Relaxed structures: SrCa2Zn9

In SrCa2Zn9, one Ca atom in 6 was replaced by Na, Sc or Ta. All runs used one cell of 36 atoms, in which the atoms and the lattice relaxed.

SrCa2Zn9 (C2/m), relaxed in r2SCAN+D3(BJ)-ATM:
{"group": "C2/m", "cell": {"a": 9.506, "b": 5.478, "c": 9.108, "beta": 110.35}, "sites": [["Ca", "4i", 0.144, 0, 0.4319], ["Sr", "2a", 0, 0, 0], ["Zn", "2d", 0, 0.5, 0.5], ["Zn", "4i", 0.085, 0.5, 0.2469], ["Zn", "4i", 0.1658, 0.5, 0.9958], ["Zn", "8j", 0.1687, 0.2461, 0.7525]]}

Na substituting for Ca in SrCa2Zn9 (C2/m), 1 in 6, relaxed in r2SCAN:
36
Lattice="2.7532 -1.5895 -8.5897 -8.2504 -4.7556 0.0004 -0.0067 9.5228 0.0004" pbc="T T T"
Zn -5.502 -3.167 -8.57
Zn -0.008 6.348 -8.57
Zn -2.754 1.59 -8.537
Sr -5.508 3.18 -8.546
Zn -4.128 -3.934 -6.464
Zn -0.021 -1.608 -6.461
Zn -5.499 -1.501 -6.459
Zn -1.293 0.746 -6.466
Zn -4.106 0.78 -6.461
Zn 1.382 0.822 -6.461
Zn -2.729 3.166 -6.461
Zn -1.449 5.513 -6.459
Zn 1.342 5.542 -6.464
Ca -2.748 -1.582 -4.864
Na -5.504 3.178 -4.927
Ca -0.004 3.171 -4.864
Zn -5.5 -3.14 -4.284
Zn -2.724 1.573 -4.303
Zn -0.03 6.333 -4.284
Ca 0.054 -0.031 -3.728
Ca -5.504 0.065 -3.732
Ca -2.808 4.734 -3.732
Zn -6.897 -2.378 -2.131
Zn -4.105 -2.369 -2.132
Zn -2.758 -0.011 -2.138
Zn -6.851 2.401 -2.104
Zn -4.162 2.403 -2.095
Zn -1.37 2.394 -2.138
Zn -5.504 4.733 -2.104
Zn -0.001 4.74 -2.132
Zn -1.389 7.162 -2.131
Zn -5.511 -3.178 -0.03
Sr -5.502 -0.002 -0.004
Zn -2.731 1.577 -0.031
Sr -2.75 4.766 -0.004
Zn -0.003 6.361 -0.03

Na substituting for Ca in SrCa2Zn9 (C2/m), 1 in 6, relaxed in PBEsol:
36
Lattice="2.7297 -1.576 -8.5306 -8.1798 -4.7131 0.0002 -0.0083 9.4404 0.0002" pbc="T T T"
Zn -5.456 -3.14 -8.51
Zn -2.732 1.577 -8.483
Sr -5.462 3.153 -8.491
Zn -0.009 6.295 -8.51
Zn -4.085 -3.904 -6.416
Zn -0.019 -1.584 -6.412
Zn -5.453 -1.501 -6.408
Zn -1.296 0.748 -6.417
Zn -4.079 0.772 -6.414
Zn 1.362 0.808 -6.412
Zn -2.708 3.147 -6.414
Zn -1.426 5.473 -6.408
Zn 1.339 5.49 -6.416
Na -5.458 3.151 -4.9
Ca -2.725 -1.567 -4.835
Ca -0.005 3.144 -4.835
Zn -5.453 -3.113 -4.256
Zn -2.704 1.561 -4.271
Zn -0.031 6.279 -4.256
Ca 0.049 -0.028 -3.697
Ca -5.457 0.06 -3.702
Ca -2.781 4.696 -3.702
Zn -6.842 -2.354 -2.12
Zn -4.071 -2.349 -2.122
Zn -2.735 -0.014 -2.127
Zn -6.795 2.381 -2.097
Zn -4.121 2.379 -2.088
Zn -1.355 2.376 -2.127
Zn -5.459 4.694 -2.097
Zn -0.001 4.7 -2.122
Zn -1.382 7.102 -2.12
Zn -5.462 -3.149 -0.03
Sr -5.456 -0.001 -0.002
Zn -2.707 1.563 -0.03
Sr -2.727 4.725 -0.002
Zn -0.004 6.305 -0.03

Na substituting for Ca in SrCa2Zn9 (C2/m), 1 in 6, relaxed in r2SCAN+D3(BJ)-ATM:
36
Lattice="2.7361 -1.5797 -8.5425 -8.1985 -4.7256 0.0006 -0.0068 9.4629 0.0006" pbc="T T T"
Zn -5.467 -3.148 -8.522
Zn -2.736 1.58 -8.494
Sr -5.473 3.16 -8.5
Zn -0.008 6.308 -8.522
Zn -4.1 -3.915 -6.426
Zn -0.017 -1.593 -6.423
Zn -5.466 -1.5 -6.421
Zn -1.292 0.746 -6.428
Zn -4.086 0.777 -6.424
Zn 1.371 0.811 -6.423
Zn -2.716 3.15 -6.424
Zn -1.434 5.483 -6.421
Zn 1.341 5.508 -6.426
Na -5.469 3.158 -4.901
Ca -2.731 -1.573 -4.839
Ca -0.004 3.152 -4.839
Zn -5.465 -3.126 -4.261
Zn -2.711 1.565 -4.278
Zn -0.026 6.296 -4.261
Ca 0.052 -0.03 -3.707
Ca -5.469 0.062 -3.709
Ca -2.788 4.705 -3.709
Zn -6.854 -2.361 -2.12
Zn -4.08 -2.355 -2.12
Zn -2.739 -0.012 -2.127
Zn -6.807 2.385 -2.098
Zn -4.134 2.387 -2.09
Zn -1.359 2.378 -2.127
Zn -5.469 4.703 -2.098
Zn 0 4.711 -2.12
Zn -1.382 7.116 -2.12
Zn -5.476 -3.157 -0.029
Sr -5.467 -0.001 -0.002
Zn -2.716 1.568 -0.03
Sr -2.733 4.735 -0.002
Zn -0.004 6.321 -0.029

Na substituting for Ca in SrCa2Zn9 (C2/m), 1 in 6, relaxed in HSE06:
36
Lattice="2.7965 -1.6146 -8.7589 -8.3855 -4.8346 -0.0005 -0.0058 9.6794 -0.0005" pbc="T T T"
Zn -5.59 -3.22 -8.741
Zn -2.799 1.616 -8.702
Sr -5.599 3.233 -8.719
Zn -0.006 6.451 -8.741
Zn -4.201 -3.987 -6.586
Zn -0.029 -1.643 -6.586
Zn -5.59 -1.505 -6.585
Zn -1.296 0.748 -6.589
Zn -4.164 0.791 -6.586
Zn 1.408 0.846 -6.586
Zn -2.767 3.21 -6.586
Zn -1.492 5.593 -6.585
Zn 1.353 5.631 -6.586
Ca -2.794 -1.607 -4.965
Na -5.595 3.23 -5.033
Ca -0.005 3.223 -4.965
Zn -5.591 -3.184 -4.371
Zn -2.763 1.595 -4.389
Zn -0.038 6.434 -4.371
Ca 0.057 -0.033 -3.797
Ca -5.594 0.069 -3.803
Ca -2.857 4.81 -3.803
Zn -7.01 -2.418 -2.182
Zn -4.167 -2.405 -2.18
Zn -2.806 -0.012 -2.183
Zn -1.393 2.436 -2.183
Zn -0.001 4.811 -2.18
Zn -1.411 7.28 -2.182
Zn -6.964 2.438 -2.144
Zn -4.235 2.445 -2.137
Zn -5.593 4.812 -2.144
Zn -5.603 -3.227 -0.031
Sr -5.591 -0.002 -0.008
Zn -2.776 1.603 -0.032
Sr -2.794 4.843 -0.008
Zn -0.007 6.465 -0.031

Sc substituting for Ca in SrCa2Zn9 (C2/m), 1 in 6, relaxed in r2SCAN:
36
Lattice="2.7452 -1.585 -8.5334 -8.2352 -4.7496 -0.0008 -0.0043 9.5067 -0.0008" pbc="T T T"
Zn -5.494 -3.168 -8.492
Sr -2.747 -1.587 -8.507
Sr 2.742 -1.583 -8.527
Zn -2.755 1.591 -8.528
Sr 0.001 3.172 -8.507
Zn -0.003 6.342 -8.492
Zn -4.126 -4.045 -6.401
Zn -5.486 -1.586 -6.423
Zn 0.065 -1.548 -6.401
Zn 1.373 0.718 -6.401
Zn -4.18 0.836 -6.403
Zn -1.386 0.8 -6.428
Zn -2.814 3.202 -6.403
Zn -1.369 5.545 -6.423
Zn 1.44 5.596 -6.401
Ca -2.746 -1.585 -4.853
Ca -0.001 3.171 -4.853
Sc -5.497 3.174 -4.817
Zn -5.492 -3.223 -4.267
Zn -2.793 1.612 -4.269
Zn 0.046 6.368 -4.267
Ca -5.491 -0.003 -3.692
Ca -0.005 0.003 -3.695
Ca -2.743 4.757 -3.692
Zn -6.822 2.403 -2.173
Zn -4.156 2.399 -2.172
Zn -5.492 4.707 -2.173
Zn -6.884 -2.352 -2.103
Zn -4.101 -2.357 -2.105
Zn -2.744 -0.024 -2.108
Zn -1.351 2.388 -2.108
Zn -0.01 4.73 -2.105
Zn -1.405 7.138 -2.103
Zn -8.22 1.591 -0.048
Zn -2.764 1.596 -0.044
Zn -5.488 6.323 -0.048

Sc substituting for Ca in SrCa2Zn9 (C2/m), 1 in 6, relaxed in PBEsol:
36
Lattice="2.7226 -1.5719 -8.476 -8.1667 -4.7096 -0.0008 -0.0047 9.4274 -0.0008" pbc="T T T"
Sr -2.724 -1.574 -8.451
Sr 2.72 -1.57 -8.47
Zn -2.731 1.577 -8.468
Sr 0.001 3.146 -8.451
Zn -5.449 -3.14 -8.436
Zn -0.006 6.289 -8.436
Zn -4.094 -4.011 -6.354
Zn -5.441 -1.565 -6.374
Zn 0.066 -1.537 -6.352
Zn 1.364 0.711 -6.352
Zn -4.144 0.833 -6.354
Zn -1.367 0.789 -6.38
Zn -2.794 3.172 -6.354
Zn -1.365 5.495 -6.374
Zn 1.427 5.551 -6.354
Ca -2.723 -1.572 -4.825
Sc -5.453 3.148 -4.787
Ca -0.001 3.144 -4.825
Zn -5.445 -3.193 -4.24
Zn -2.767 1.598 -4.24
Zn 0.042 6.312 -4.24
Ca -5.445 -0.003 -3.664
Ca -0.006 0.003 -3.666
Ca -2.72 4.717 -3.664
Zn -6.767 2.382 -2.162
Zn -4.123 2.381 -2.16
Zn -5.446 4.669 -2.162
Zn -6.825 -2.332 -2.095
Zn -4.067 -2.337 -2.098
Zn -2.721 -0.023 -2.1
Zn -1.341 2.367 -2.1
Zn -0.01 4.69 -2.098
Zn -1.393 7.077 -2.095
Zn -8.15 1.578 -0.045
Zn -2.742 1.583 -0.042
Zn -5.441 6.269 -0.045

Sc substituting for Ca in SrCa2Zn9 (C2/m), 1 in 6, relaxed in r2SCAN+D3(BJ)-ATM:
36
Lattice="2.726 -1.5739 -8.4988 -8.1811 -4.7184 -0.0016 -0.0043 9.4442 -0.0016" pbc="T T T"
Zn -5.458 -3.148 -8.461
Sr -2.73 -1.576 -8.473
Zn -2.736 1.58 -8.496
Sr -5.461 3.153 -8.495
Sr -0.001 3.152 -8.473
Zn -0.003 6.301 -8.461
Zn -4.098 -4.015 -6.376
Zn -5.451 -1.576 -6.397
Zn 0.061 -1.538 -6.375
Zn 1.363 0.717 -6.375
Zn -4.151 0.83 -6.377
Zn -1.377 0.795 -6.4
Zn -2.794 3.179 -6.377
Zn -1.361 5.509 -6.397
Zn 1.428 5.557 -6.376
Ca -2.729 -1.576 -4.832
Sc -5.463 3.154 -4.802
Ca 0 3.151 -4.832
Zn -5.456 -3.2 -4.251
Zn -2.773 1.601 -4.251
Zn 0.043 6.325 -4.251
Ca -5.455 -0.002 -3.679
Ca -0.007 0.004 -3.679
Ca -2.726 4.725 -3.679
Zn -6.781 2.386 -2.165
Zn -4.128 2.383 -2.162
Zn -5.457 4.68 -2.165
Zn -6.839 -2.336 -2.097
Zn -4.076 -2.341 -2.099
Zn -2.727 -0.023 -2.1
Zn -1.343 2.373 -2.1
Zn -0.01 4.7 -2.099
Zn -1.396 7.091 -2.097
Zn -8.168 1.581 -0.047
Zn -2.745 1.585 -0.042
Zn -5.453 6.283 -0.047

Sc substituting for Ca in SrCa2Zn9 (C2/m), 1 in 6, relaxed in HSE06:
36
Lattice="2.7893 -1.6104 -8.6937 -8.365 -4.8254 -0.0002 -0.0035 9.657 -0.0002" pbc="T T T"
Sr -2.789 -1.612 -8.667
Sr -5.582 3.222 -8.681
Sr 0.002 3.222 -8.667
Zn -5.578 -3.221 -8.649
Zn 0 6.441 -8.649
Zn -4.191 -4.122 -6.513
Zn -5.572 -1.62 -6.538
Zn 0.075 -1.568 -6.515
Zn 1.396 0.72 -6.515
Zn -1.413 0.816 -6.544
Zn -4.253 0.852 -6.517
Zn -2.864 3.257 -6.517
Zn -1.383 5.635 -6.538
Zn 1.474 5.69 -6.513
Ca -2.789 -1.611 -4.948
Sc -5.584 3.224 -4.906
Ca 0.001 3.221 -4.948
Zn -5.578 -3.283 -4.345
Zn -2.841 1.64 -4.349
Zn 0.055 6.472 -4.345
Ca -5.576 0.001 -3.756
Ca 0 0 -3.759
Ca -2.789 4.829 -3.756
Zn -2.783 -0.03 -2.151
Zn -6.926 2.442 -2.223
Zn -4.22 2.437 -2.226
Zn -1.366 2.425 -2.151
Zn -5.577 4.777 -2.223
Zn -6.995 -2.384 -2.146
Zn -4.167 -2.39 -2.147
Zn -0.013 4.804 -2.147
Zn -1.433 7.25 -2.146
Zn -5.571 -3.231 -0.05
Zn 0.013 6.44 -0.05
Zn -2.81 1.622 -0.045
Zn -5.586 3.225 0

Ta substituting for Ca in SrCa2Zn9 (C2/m), 1 in 6, relaxed in r2SCAN:
36
Lattice="2.7362 -1.5798 -8.5101 -8.1913 -4.7303 0.0038 0.0009 9.4591 0.0038" pbc="T T T"
Zn -5.455 -3.154 -8.463
Zn 0.003 6.301 -8.463
Sr -2.725 -1.598 -8.444
Sr 0.022 3.159 -8.444
Zn -5.446 -1.607 -6.392
Zn 0.139 -1.544 -6.352
Zn 1.407 0.651 -6.352
Zn -1.404 0.811 -6.406
Zn -4.18 0.898 -6.355
Zn -2.867 3.171 -6.355
Zn -1.332 5.52 -6.392
Zn -4.148 -4.106 -6.347
Zn 1.482 5.645 -6.347
Ca -2.727 -1.585 -4.835
Ta -5.473 3.16 -4.828
Ca 0.009 3.154 -4.835
Zn -5.46 -3.245 -4.251
Zn -2.796 1.614 -4.258
Zn 0.08 6.351 -4.251
Ca -5.452 -0.004 -3.675
Ca -0.006 0.004 -3.686
Ca -2.723 4.724 -3.675
Zn -6.752 2.392 -2.226
Zn -4.143 2.392 -2.23
Zn -5.447 4.651 -2.226
Zn -4.085 -2.353 -2.091
Zn -6.841 -2.343 -2.087
Zn -2.727 -0.025 -2.094
Zn -1.342 2.374 -2.094
Zn -0.004 4.714 -2.091
Zn -1.392 7.096 -2.087
Sr -0.012 0.007 -0.008
Zn -8.157 1.581 -0.038
Zn -2.776 1.603 -0.042
Zn -5.459 3.151 -0.031
Zn -5.448 6.274 -0.038

Ta substituting for Ca in SrCa2Zn9 (C2/m), 1 in 6, relaxed in PBEsol:
36
Lattice="2.7147 -1.5673 -8.4516 -8.126 -4.6921 0.0038 0.0005 9.3834 0.0038" pbc="T T T"
Zn -5.412 -3.128 -8.405
Sr -2.702 -1.587 -8.388
Sr 0.023 3.134 -8.388
Zn 0.003 6.251 -8.405
Zn -1.378 0.796 -6.356
Zn -4.113 -4.067 -6.302
Zn -5.404 -1.577 -6.346
Zn 0.137 -1.532 -6.305
Zn 1.396 0.648 -6.305
Zn -4.146 0.891 -6.307
Zn -2.844 3.145 -6.307
Zn -1.336 5.469 -6.346
Zn 1.466 5.595 -6.302
Ca -2.705 -1.571 -4.809
Ta -5.426 3.133 -4.8
Ca 0.008 3.128 -4.809
Zn -5.416 -3.213 -4.223
Zn -2.771 1.6 -4.226
Zn 0.074 6.297 -4.223
Ca -0.003 0.002 -3.653
Ca -5.41 -0.002 -3.646
Ca -2.704 4.686 -3.646
Zn -6.703 2.372 -2.206
Zn -4.112 2.374 -2.212
Zn -5.406 4.618 -2.206
Zn -6.785 -2.327 -2.079
Zn -4.049 -2.334 -2.084
Zn -2.708 -0.024 -2.086
Zn -1.334 2.357 -2.086
Zn -0.003 4.674 -2.084
Zn -1.377 7.04 -2.079
Sr -0.013 0.008 -0.004
Zn -8.087 1.571 -0.037
Zn -2.755 1.591 -0.041
Zn -5.416 3.127 -0.024
Zn -5.405 6.218 -0.037

Ta substituting for Ca in SrCa2Zn9 (C2/m), 1 in 6, relaxed in r2SCAN+D3(BJ)-ATM:
36
Lattice="2.7206 -1.5707 -8.4699 -8.142 -4.6995 0.0038 -0.0012 9.4009 0.0038" pbc="T T T"
Zn -5.423 -3.133 -8.424
Sr -2.708 -1.586 -8.403
Sr 0.02 3.138 -8.403
Zn 0.002 6.263 -8.424
Zn -5.414 -1.593 -6.362
Zn -1.391 0.803 -6.374
Zn -1.327 5.485 -6.362
Zn -4.118 -4.073 -6.319
Zn 0.132 -1.534 -6.324
Zn 1.395 0.653 -6.324
Zn -4.153 0.888 -6.325
Zn -2.846 3.153 -6.325
Zn 1.468 5.603 -6.319
Ca -2.711 -1.575 -4.814
Ta -5.437 3.139 -4.8
Ca 0.008 3.135 -4.814
Zn -5.428 -3.223 -4.232
Zn -2.779 1.604 -4.237
Zn 0.077 6.312 -4.232
Ca -5.421 -0.006 -3.657
Ca -0.007 0.004 -3.67
Ca -2.705 4.698 -3.657
Zn -6.717 2.378 -2.209
Zn -4.119 2.378 -2.216
Zn -5.418 4.628 -2.209
Zn -6.801 -2.328 -2.079
Zn -4.059 -2.338 -2.083
Zn -2.711 -0.024 -2.087
Zn -1.334 2.36 -2.087
Zn -0.005 4.684 -2.083
Zn -1.385 7.053 -2.079
Sr -0.01 0.006 -0.008
Zn -8.112 1.572 -0.037
Zn -2.757 1.592 -0.042
Zn -5.427 3.133 -0.028
Zn -5.417 6.239 -0.037

Ta substituting for Ca in SrCa2Zn9 (C2/m), 1 in 6, relaxed in HSE06:
36
Lattice="2.7799 -1.6049 -8.6656 -8.3142 -4.8034 0.0059 0.0027 9.602 0.0059" pbc="T T T"
Zn -5.533 -3.203 -8.615
Sr -2.763 -1.627 -8.593
Sr 0.028 3.206 -8.593
Zn 0.007 6.393 -8.615
Zn -5.522 -1.643 -6.503
Zn 0.162 -1.566 -6.458
Zn 1.437 0.643 -6.458
Zn -1.432 0.827 -6.521
Zn -4.249 0.925 -6.458
Zn -2.925 3.217 -6.458
Zn -1.338 5.604 -6.503
Zn -4.221 -4.192 -6.449
Zn 1.52 5.751 -6.449
Ca -2.766 -1.612 -4.925
Ta -5.558 3.209 -4.91
Ca 0.013 3.201 -4.925
Zn -5.542 -3.302 -4.327
Zn -2.839 1.639 -4.334
Zn 0.088 6.451 -4.327
Ca 0.001 -0.001 -3.751
Ca -5.531 0.004 -3.736
Ca -2.769 4.788 -3.736
Zn -6.843 2.429 -2.283
Zn -4.202 2.426 -2.285
Zn -5.525 4.712 -2.283
Zn -6.944 -2.372 -2.126
Zn -4.15 -2.386 -2.129
Zn -2.758 -0.032 -2.134
Zn -1.351 2.405 -2.134
Zn -0.009 4.787 -2.129
Zn -1.418 7.2 -2.126
Sr -0.015 0.008 -0.003
Zn -8.279 1.602 -0.037
Zn -2.821 1.629 -0.044
Zn -5.54 3.199 -0.04
Zn -5.527 6.369 -0.037
